Relaxed structures: Bi2Sb4Te9

In Bi2Sb4Te9, one Sb atom in 12 (site 2 of 4) was replaced by Sn or Pb. All runs used one cell of 45 atoms, in which the atoms and the lattice relaxed.

Bi2Sb4Te9 (P3m1), relaxed in r2SCAN+D3(BJ) (our DFT code):
{"group": "P3m1", "cell": {"a": 4.317, "c": 31.212}, "sites": [["Bi", "1a", 0, 0, 0.6039], ["Bi", "1c", "2/3", "1/3", 0.2682], ["Sb", "1a", 0, 0, 0.3975], ["Sb", "1b", "1/3", "2/3", 0.7333], ["Sb", "1b", "1/3", "2/3", 0.9362], ["Sb", "1c", "2/3", "1/3", 0.0617], ["Te", "1a", 0, 0, 0.2119], ["Te", "1a", 0, 0, 0.7868], ["Te", "1a", 0, 0, 0.9989], ["Te", "1b", "1/3", "2/3", 0.1155], ["Te", "1b", "1/3", "2/3", 0.3346], ["Te", "1b", "1/3", "2/3", 0.5477], ["Te", "1c", "2/3", "1/3", 0.4509], ["Te", "1c", "2/3", "1/3", 0.6704], ["Te", "1c", "2/3", "1/3", 0.8824]]}

Bi2Sb4Te9 (P3m1), relaxed in rVV10 (our DFT code):
{"group": "P3m1", "cell": {"a": 4.424, "c": 30.902}, "sites": [["Bi", "1a", 0, 0, 0.6021], ["Bi", "1c", "2/3", "1/3", 0.2666], ["Sb", "1a", 0, 0, 0.3993], ["Sb", "1b", "1/3", "2/3", 0.7349], ["Sb", "1b", "1/3", "2/3", 0.9343], ["Sb", "1c", "2/3", "1/3", 0.0638], ["Te", "1a", 0, 0, 0.2091], ["Te", "1a", 0, 0, 0.7897], ["Te", "1a", 0, 0, 0.999], ["Te", "1b", "1/3", "2/3", 0.1188], ["Te", "1b", "1/3", "2/3", 0.3345], ["Te", "1b", "1/3", "2/3", 0.5446], ["Te", "1c", "2/3", "1/3", 0.4541], ["Te", "1c", "2/3", "1/3", 0.67], ["Te", "1c", "2/3", "1/3", 0.8792]]}

Bi2Sb4Te9 (P3m1), relaxed in HSE06+D3(BJ) (our DFT code):
{"group": "P3m1", "cell": {"a": 4.246, "c": 29.796}, "sites": [["Bi", "1a", 0, 0, 0.398], ["Bi", "1c", "2/3", "1/3", 0.7337], ["Sb", "1a", 0, 0, 0.6006], ["Sb", "1b", "1/3", "2/3", 0.0654], ["Sb", "1b", "1/3", "2/3", 0.2649], ["Sb", "1c", "2/3", "1/3", 0.9362], ["Te", "1a", 0, 0, 0.001], ["Te", "1a", 0, 0, 0.209], ["Te", "1a", 0, 0, 0.7928], ["Te", "1b", "1/3", "2/3", 0.457], ["Te", "1b", "1/3", "2/3", 0.6653], ["Te", "1b", "1/3", "2/3", 0.8801], ["Te", "1c", "2/3", "1/3", 0.1216], ["Te", "1c", "2/3", "1/3", 0.3295], ["Te", "1c", "2/3", "1/3", 0.5448]]}

Bi2Sb4Te9 (P3m1), relaxed in vdW-DF-C09 (SIESTA):
{"group": "P3m1", "cell": {"a": 4.354, "c": 30.46}, "sites": [["Bi", "1a", 0, 0, 0.3978], ["Bi", "1c", "2/3", "1/3", 0.7335], ["Sb", "1a", 0, 0, 0.6008], ["Sb", "1b", "1/3", "2/3", 0.0656], ["Sb", "1b", "1/3", "2/3", 0.2651], ["Sb", "1c", "2/3", "1/3", 0.9363], ["Te", "1a", 0, 0, 0.001], ["Te", "1a", 0, 0, 0.2093], ["Te", "1a", 0, 0, 0.7919], ["Te", "1b", "1/3", "2/3", 0.4563], ["Te", "1b", "1/3", "2/3", 0.6656], ["Te", "1b", "1/3", "2/3", 0.8802], ["Te", "1c", "2/3", "1/3", 0.1217], ["Te", "1c", "2/3", "1/3", 0.3299], ["Te", "1c", "2/3", "1/3", 0.5449]]}

Sn substituting for Sb (site 2 of 4) in Bi2Sb4Te9 (P3m1), 1 in 12, relaxed in r2SCAN+D3(BJ) (our DFT code):
{"group": "P31m", "cell": {"a": 7.467, "c": 31.196}, "sites": [["Bi", "3c", 0, 0.3333, 0.6038], ["Bi", "3c", 0, 0.6666, 0.2678], ["Sb", "1a", 0, 0, 0.7333], ["Sb", "2b", "1/3", "2/3", 0.7336], ["Sb", "2b", "1/3", "2/3", 0.9353], ["Sb", "3c", 0, 0.3332, 0.3974], ["Sb", "3c", 0, 0.6682, 0.0619], ["Sn", "1a", 0, 0, 0.9372], ["Te", "1a", 0, 0, 0.1165], ["Te", "1a", 0, 0, 0.3346], ["Te", "1a", 0, 0, 0.5474], ["Te", "2b", "1/3", "2/3", 0.1157], ["Te", "2b", "1/3", "2/3", 0.3345], ["Te", "2b", "1/3", "2/3", 0.5474], ["Te", "3c", 0, 0.3326, 0.7871], ["Te", "3c", 0, 0.3332, 0.9994], ["Te", "3c", 0, 0.3334, 0.2114], ["Te", "3c", 0, 0.6639, 0.8824], ["Te", "3c", 0, 0.6664, 0.6704], ["Te", "3c", 0, 0.6668, 0.451]]}

Sn substituting for Sb (site 2 of 4) in Bi2Sb4Te9 (P3m1), 1 in 12, relaxed in rVV10 (our DFT code):
{"group": "P31m", "cell": {"a": 7.656, "c": 30.9}, "sites": [["Bi", "3c", 0, 0.3334, 0.6019], ["Bi", "3c", 0, 0.6664, 0.2663], ["Sb", "1a", 0, 0, 0.7345], ["Sb", "2b", "1/3", "2/3", 0.7352], ["Sb", "2b", "1/3", "2/3", 0.9333], ["Sb", "3c", 0, 0.3331, 0.3993], ["Sb", "3c", 0, 0.6679, 0.064], ["Sn", "1a", 0, 0, 0.9353], ["Te", "1a", 0, 0, 0.1198], ["Te", "1a", 0, 0, 0.3346], ["Te", "1a", 0, 0, 0.5442], ["Te", "2b", "1/3", "2/3", 0.1192], ["Te", "2b", "1/3", "2/3", 0.3344], ["Te", "2b", "1/3", "2/3", 0.5442], ["Te", "3c", 0, 0.3321, 0.7898], ["Te", "3c", 0, 0.3334, 0.2087], ["Te", "3c", 0, 0.3342, 0.9998], ["Te", "3c", 0, 0.6629, 0.8792], ["Te", "3c", 0, 0.6662, 0.6697], ["Te", "3c", 0, 0.6668, 0.4542]]}

Sn substituting for Sb (site 2 of 4) in Bi2Sb4Te9 (P3m1), 1 in 12, relaxed in vdW-DF-C09 (SIESTA):
{"group": "P31m", "cell": {"a": 7.537, "c": 30.398}, "sites": [["Bi", "3c", 0, 0.3334, 0.7339], ["Bi", "3c", 0, 0.6665, 0.3977], ["Sb", "1a", 0, 0, 0.2647], ["Sb", "2b", "1/3", "2/3", 0.0668], ["Sb", "2b", "1/3", "2/3", 0.2645], ["Sb", "3c", 0, 0.3324, 0.9365], ["Sb", "3c", 0, 0.6668, 0.6009], ["Sn", "1a", 0, 0, 0.0646], ["Te", "1a", 0, 0, 0.4567], ["Te", "1a", 0, 0, 0.6657], ["Te", "1a", 0, 0, 0.8789], ["Te", "2b", "1/3", "2/3", 0.4566], ["Te", "2b", "1/3", "2/3", 0.6657], ["Te", "2b", "1/3", "2/3", 0.8803], ["Te", "3c", 0, 0.3335, 0.33], ["Te", "3c", 0, 0.3338, 0.5447], ["Te", "3c", 0, 0.3341, 0.122], ["Te", "3c", 0, 0.6645, 0.0004], ["Te", "3c", 0, 0.6666, 0.7925], ["Te", "3c", 0, 0.6673, 0.2086]]}

Pb substituting for Sb (site 2 of 4) in Bi2Sb4Te9 (P3m1), 1 in 12, relaxed in r2SCAN+D3(BJ) (our DFT code):
{"group": "P31m", "cell": {"a": 7.476, "c": 31.193}, "sites": [["Bi", "3c", 0, 0.333, 0.6034], ["Bi", "3c", 0, 0.6667, 0.2677], ["Pb", "1a", 0, 0, 0.936], ["Sb", "1a", 0, 0, 0.7328], ["Sb", "2b", "1/3", "2/3", 0.7332], ["Sb", "2b", "1/3", "2/3", 0.9344], ["Sb", "3c", 0, 0.3334, 0.3973], ["Sb", "3c", 0, 0.668, 0.063], ["Te", "1a", 0, 0, 0.1177], ["Te", "1a", 0, 0, 0.3346], ["Te", "1a", 0, 0, 0.5469], ["Te", "2b", "1/3", "2/3", 0.1169], ["Te", "2b", "1/3", "2/3", 0.3347], ["Te", "2b", "1/3", "2/3", 0.5472], ["Te", "3c", 0, 0.3297, 0.7865], ["Te", "3c", 0, 0.3334, 0.2114], ["Te", "3c", 0, 0.3374, 0.002], ["Te", "3c", 0, 0.646, 0.8809], ["Te", "3c", 0, 0.6651, 0.6698], ["Te", "3c", 0, 0.6666, 0.451]]}

Pb substituting for Sb (site 2 of 4) in Bi2Sb4Te9 (P3m1), 1 in 12, relaxed in rVV10 (our DFT code):
{"group": "P31m", "cell": {"a": 7.66, "c": 30.954}, "sites": [["Bi", "3c", 0, 0.3332, 0.6016], ["Bi", "3c", 0, 0.6668, 0.2667], ["Pb", "1a", 0, 0, 0.935], ["Sb", "1a", 0, 0, 0.7342], ["Sb", "2b", "1/3", "2/3", 0.7345], ["Sb", "2b", "1/3", "2/3", 0.9323], ["Sb", "3c", 0, 0.3335, 0.3995], ["Sb", "3c", 0, 0.6681, 0.0646], ["Te", "1a", 0, 0, 0.1206], ["Te", "1a", 0, 0, 0.3349], ["Te", "1a", 0, 0, 0.5438], ["Te", "2b", "1/3", "2/3", 0.1198], ["Te", "2b", "1/3", "2/3", 0.335], ["Te", "2b", "1/3", "2/3", 0.544], ["Te", "3c", 0, 0.3289, 0.789], ["Te", "3c", 0, 0.3334, 0.2092], ["Te", "3c", 0, 0.3386, 0.0019], ["Te", "3c", 0, 0.6502, 0.8777], ["Te", "3c", 0, 0.6644, 0.6691], ["Te", "3c", 0, 0.6667, 0.4544]]}

Pb substituting for Sb (site 2 of 4) in Bi2Sb4Te9 (P3m1), 1 in 12, relaxed in HSE06+D3(BJ) (our DFT code):
{"group": "P31m", "cell": {"a": 7.346, "c": 29.813}, "sites": [["Bi", "3c", 0, 0.3333, 0.7341], ["Bi", "3c", 0, 0.6671, 0.3984], ["Pb", "1a", 0, 0, 0.0648], ["Sb", "1a", 0, 0, 0.2656], ["Sb", "2b", "1/3", "2/3", 0.067], ["Sb", "2b", "1/3", "2/3", 0.2648], ["Sb", "3c", 0, 0.3319, 0.9354], ["Sb", "3c", 0, 0.6667, 0.6007], ["Te", "1a", 0, 0, 0.4577], ["Te", "1a", 0, 0, 0.6651], ["Te", "1a", 0, 0, 0.8783], ["Te", "2b", "1/3", "2/3", 0.4575], ["Te", "2b", "1/3", "2/3", 0.665], ["Te", "2b", "1/3", "2/3", 0.8791], ["Te", "3c", 0, 0.3334, 0.5446], ["Te", "3c", 0, 0.3353, 0.3302], ["Te", "3c", 0, 0.3494, 0.1231], ["Te", "3c", 0, 0.661, 0.9985], ["Te", "3c", 0, 0.6666, 0.7929], ["Te", "3c", 0, 0.6716, 0.2093]]}

Pb substituting for Sb (site 2 of 4) in Bi2Sb4Te9 (P3m1), 1 in 12, relaxed in vdW-DF-C09 (SIESTA):
{"group": "P31m", "cell": {"a": 7.538, "c": 30.51}, "sites": [["Bi", "3c", 0, 0.3329, 0.6018], ["Bi", "3c", 0, 0.6668, 0.2666], ["Pb", "1a", 0, 0, 0.9343], ["Sb", "1a", 0, 0, 0.734], ["Sb", "2b", "1/3", "2/3", 0.7348], ["Sb", "2b", "1/3", "2/3", 0.9329], ["Sb", "3c", 0, 0.3334, 0.3993], ["Sb", "3c", 0, 0.6684, 0.0643], ["Te", "1a", 0, 0, 0.1213], ["Te", "1a", 0, 0, 0.3348], ["Te", "1a", 0, 0, 0.5431], ["Te", "2b", "1/3", "2/3", 0.1204], ["Te", "2b", "1/3", "2/3", 0.3349], ["Te", "2b", "1/3", "2/3", 0.5433], ["Te", "3c", 0, 0.3287, 0.7902], ["Te", "3c", 0, 0.3336, 0.2082], ["Te", "3c", 0, 0.3383, 0.0013], ["Te", "3c", 0, 0.6527, 0.8769], ["Te", "3c", 0, 0.6647, 0.6693], ["Te", "3c", 0, 0.6666, 0.4553]]}
